Relaxed structures: TaNb2N3

The amount of F in TaNb2N3 was varied, by putting it in place of one N atom (next to 3 Nb and 3 Ta) in cells of 24 and 12 atoms. In each cell the atoms and the lattice relaxed.

TaNb2N3 (P21/m), relaxed in PBEsol (VASP):
{"group": "P2_1/m", "cell": {"a": 5.431, "b": 3.059, "c": 7.595, "beta": 91.72}, "sites": [["N", "2e", 0.0993, 0.75, 0.8191], ["N", "2e", 0.2233, 0.25, 0.5084], ["N", "2e", 0.4327, 0.75, 0.1591], ["Nb", "2e", 0.23, 0.25, 0.0062], ["Nb", "2e", 0.4348, 0.75, 0.6541], ["Ta", "2e", 0.1043, 0.75, 0.3229]]}

F substituting for N (next to 3 Nb and 3 Ta) in TaNb2N3 (P21/m), 8.33% F, relaxed in PBEsol (VASP):
24
Lattice="0 -6.1599 0 5.454 -3.08 0.1218 0.1711 3.08 7.6497" pbc="T T T"
Nb 4.19 -5.288 0.124
Nb 1.272 -3.85 0.067
Nb 4.19 -2.412 0.124
N 3.117 -6.93 1.187
N 3.073 -3.85 1.35
N 0.539 -5.426 1.41
N 0.539 -2.274 1.41
Ta 4.82 -6.93 2.462
Nb 2.441 -5.504 2.645
Ta 4.868 -3.85 2.641
Nb 2.441 -2.196 2.645
F 1.11 -3.85 3.495
N 1.28 -0.77 3.813
N 4.371 -5.437 3.987
N 4.371 -2.263 3.987
Nb 3.216 -0.77 5.046
Nb 3.379 -3.85 5.227
Ta 0.697 -2.226 5.291
Ta 0.697 0.686 5.291
N 5.089 -0.77 6.31
N 5.095 -3.85 6.506
N 2.527 -2.26 6.498
N 2.527 0.72 6.498
Nb 1.482 -3.85 7.593

F substituting for N (next to 3 Nb and 3 Ta) in TaNb2N3 (P21/m), 16.7% F, relaxed in PBEsol (VASP):
12
Lattice="0 -2.9716 0 -5.8185 0 -0.3456 -0.4953 0 -7.8496" pbc="T T T"
Nb -4.69 -0.743 -7.868
N -5.686 -2.229 -6.658
N -2.822 -0.743 -6.703
Ta -1.154 -0.743 -5.496
Nb -3.727 -2.229 -5.392
F -5.301 -0.743 -4.478
N -1.809 -2.229 -4.188
Nb -2.53 -0.743 -2.849
Ta -5.018 -2.229 -2.336
N -0.731 -0.743 -1.703
N -3.171 -2.229 -1.318
Nb -1.245 -2.229 -0.18

F substituting for N (next to 3 Nb and 3 Ta) in TaNb2N3 (P21/m), 16.7% F, relaxed in r2SCAN (VASP):
12
Lattice="0 -2.9276 0 -6.0125 0 -0.5232 -0.7461 0 -7.9399" pbc="T T T"
Nb -5.158 -0.732 -8.198
N -3.161 -0.732 -6.759
N -5.675 -2.196 -6.717
Ta -1.244 -0.732 -5.743
Nb -4.029 -2.196 -5.343
F -5.648 -0.732 -4.694
N -2.001 -2.196 -4.401
Nb -2.743 -0.732 -2.994
Ta -5.3 -2.196 -2.513
N -0.872 -0.732 -1.772
N -3.331 -2.196 -1.456
Nb -1.391 -2.196 -0.189
